Relaxed structures: Pb2CdSnTe4

A uniaxial stress strained Pb2CdSnTe4 along [0001]. Positive strain is tensile. The atoms and the rest of the lattice relaxed, so that the only stress is the imposed one.

Pb2CdSnTe4 (R3m), -0.5% uniaxial strain along [0001], relaxed in PBEsol (VASP):
{"group": "R3m", "cell": {"a": 4.472, "c": 43.085}, "sites": [["Cd", "3a", 0, 0, 0.624], ["Pb", "3a", 0, 0, 0.1263], ["Pb", "3a", 0, 0, 0.3721], ["Sn", "3a", 0, 0, 0.8781], ["Te", "3a", 0, 0, 0.2529], ["Te", "3a", 0, 0, 0.5035], ["Te", "3a", 0, 0, 0.749], ["Te", "3a", 0, 0, 0.9941]]}

Pb2CdSnTe4 (R3m), -0.5% uniaxial strain along [0001], relaxed in r2SCAN (VASP):
{"group": "R3m", "cell": {"a": 4.527, "c": 43.828}, "sites": [["Cd", "3a", 0, 0, 0.3758], ["Pb", "3a", 0, 0, 0.6277], ["Pb", "3a", 0, 0, 0.8737], ["Sn", "3a", 0, 0, 0.122], ["Te", "3a", 0, 0, 0.0058], ["Te", "3a", 0, 0, 0.251], ["Te", "3a", 0, 0, 0.4967], ["Te", "3a", 0, 0, 0.7474]]}

Pb2CdSnTe4 (R3m), -1% uniaxial strain along [0001], relaxed in PBEsol (VASP):
{"group": "R3m", "cell": {"a": 4.48, "c": 42.868}, "sites": [["Cd", "3a", 0, 0, 0.624], ["Pb", "3a", 0, 0, 0.1263], ["Pb", "3a", 0, 0, 0.3721], ["Sn", "3a", 0, 0, 0.8781], ["Te", "3a", 0, 0, 0.2529], ["Te", "3a", 0, 0, 0.5035], ["Te", "3a", 0, 0, 0.749], ["Te", "3a", 0, 0, 0.9941]]}

Pb2CdSnTe4 (R3m), -1.5% uniaxial strain along [0001], relaxed in PBEsol (VASP):
{"group": "R3m", "cell": {"a": 4.488, "c": 42.652}, "sites": [["Cd", "3a", 0, 0, 0.376], ["Pb", "3a", 0, 0, 0.6279], ["Pb", "3a", 0, 0, 0.8737], ["Sn", "3a", 0, 0, 0.1219], ["Te", "3a", 0, 0, 0.0059], ["Te", "3a", 0, 0, 0.251], ["Te", "3a", 0, 0, 0.4964], ["Te", "3a", 0, 0, 0.7471]]}

Pb2CdSnTe4 (R3m), -1.5% uniaxial strain along [0001], relaxed in r2SCAN (VASP):
{"group": "R3m", "cell": {"a": 4.542, "c": 43.387}, "sites": [["Cd", "3a", 0, 0, 0.6241], ["Pb", "3a", 0, 0, 0.1263], ["Pb", "3a", 0, 0, 0.3722], ["Sn", "3a", 0, 0, 0.878], ["Te", "3a", 0, 0, 0.2526], ["Te", "3a", 0, 0, 0.5034], ["Te", "3a", 0, 0, 0.749], ["Te", "3a", 0, 0, 0.9943]]}

Pb2CdSnTe4 (R3m), -1.5% uniaxial strain along [0001], other dimensions held, relaxed in PBEsol (VASP):
{"group": "R3m", "cell": {"a": 4.464, "c": 42.652}, "sites": [["Cd", "3a", 0, 0, 0.624], ["Pb", "3a", 0, 0, 0.1263], ["Pb", "3a", 0, 0, 0.372], ["Sn", "3a", 0, 0, 0.8781], ["Te", "3a", 0, 0, 0.2529], ["Te", "3a", 0, 0, 0.5036], ["Te", "3a", 0, 0, 0.749], ["Te", "3a", 0, 0, 0.9941]]}

Pb2CdSnTe4 (R3m), -1.5% uniaxial strain along [0001], other dimensions held, relaxed in r2SCAN (VASP):
{"group": "R3m", "cell": {"a": 4.519, "c": 43.387}, "sites": [["Cd", "3a", 0, 0, 0.6241], ["Pb", "3a", 0, 0, 0.1263], ["Pb", "3a", 0, 0, 0.3722], ["Sn", "3a", 0, 0, 0.878], ["Te", "3a", 0, 0, 0.2526], ["Te", "3a", 0, 0, 0.5034], ["Te", "3a", 0, 0, 0.7491], ["Te", "3a", 0, 0, 0.9943]]}
